Trigonal Ba2MgAu from first principles

The starting structure is a calculated one from the Alexandria database (agm005631113).

Method
We optimised the atoms and lattice with plane-wave r2SCAN in our DFT code, keeping the symmetry. For comparison we relaxed it with PBEsol (our DFT code).

Computing times, on virtual CPUs of a shared AMD EPYC server
Method | k-points | One run
r2SCAN (our DFT code) | 9×9×4 | 44 s on 1 CPU
PBEsol (our DFT code) | 9×9×4 | 46 s on 1 CPU
rSCAN (GPAW) | 9×9×4 | not given
HSE06 (our DFT code) | 9×9×4 | 1.8 min on 6 CPUs
One run is the wall time to compute the 4-atom cell from scratch, at fixed geometry with those k-points, plus any analysis of its bands, orbitals and charges, which differs between methods.

The plasma energy is the unscreened one, from the bands' slopes on the Fermi surface, which was sampled on a fine grid of its own, and not on the k-mesh. It is not the plasmon's energy, which is shifted by transitions between bands. Among metals that have been measured, Drude fits to optical data mostly come within 10% of such values for simple and noble metals. They are up to about 40% lower for transition metals and their compounds, and lower still for strongly correlated ones. The mean over directions is a root mean square. Spin-orbit coupling can matter with Au: in tests on metals with 5d elements, it lowered the plasma energy by 5% typically and 17% at most. The resistivity is only the part that phonons cause in a perfect, ordered crystal, by the Boltzmann equation with harmonic phonons and no thermal expansion. In tests, half of 74 compounds measured 1.1 to 2 times r2SCAN's value, or 1.2 to 2.1 times PBEsol's, in part from their defects. A quarter measured more, carbides often several times as much, and a few about a third less than was computed. Spin-orbit coupling is left out, and can matter with Au: in tests with Ta, W, Re, Ir and Pt, leaving it out put the resistivity 4 to 36% low. With a mean free path under about 3 nm a real metal's resistivity begins to saturate. That is left out, and may be why PBEsol puts titanium's and vanadium's about 25% high. Vanadium's is 60% high in r2SCAN, which makes its coupling too strong. The mean over directions is the inverse of the mean conductivity, and is near a polycrystal's value.

Structure
The crystal is trigonal (P3m1). Its primitive cell in JSON:
{"lattice_angstrom": [[4.6741, 0.0, 0.0], [-2.337, 4.0479, 0.0], [0.0, 0.0, 9.3047]], "species": ["Mg", "Ba", "Ba", "Au"], "fractional": [[0.6667, 0.3333, 0.7097], [0.0, 0.0, 0.9955], [0.3333, 0.6667, 0.4296], [0.0, 0.0, 0.6426]]}

Properties
Formation energy (eV/atom): r2SCAN gives −0.361, PBEsol gives −0.318
Volume per atom (Å³): r2SCAN gives 44.01, PBEsol gives 41.27
Resistivity from phonons at 300 K (mean over directions), in μΩ cm: r2SCAN gives 87, PBEsol gives 92
Drude plasma energy (mean over directions), in eV: r2SCAN gives 2.67, PBEsol gives 2.61

It has no band gap in r2SCAN. It has none in HSE06 either.

Stability
At 0 K, r2SCAN finds no imaginary vibration in a supercell of 72 atoms.